Relaxed structures: Pt3Pd2

In Pt3Pd2, a fraction x of the Pd atoms was replaced by Li. Every composition used one cell of 10 atoms with 4 of these sites, and the atoms and the lattice relaxed.

Pt3Pd2 (C2/m), relaxed in PBEsol (VASP):
{"group": "C2/m", "cell": {"a": 4.755, "b": 2.757, "c": 11.383, "beta": 97.92}, "sites": [["Pd", "4i", 0.1005, 0.5, 0.8005], ["Pt", "2a", 0, 0, 0], ["Pt", "4i", 0.2001, 0, 0.6016]]}

Pt3Li2 (C2/m), relaxed in PBEsol (VASP):
{"group": "C2/m", "cell": {"a": 4.65, "b": 2.69, "c": 11.158, "beta": 98.04}, "sites": [["Li", "4i", 0.101, 0.5, 0.8034], ["Pt", "2a", 0, 0, 0], ["Pt", "4i", 0.2058, 0, 0.615]]}
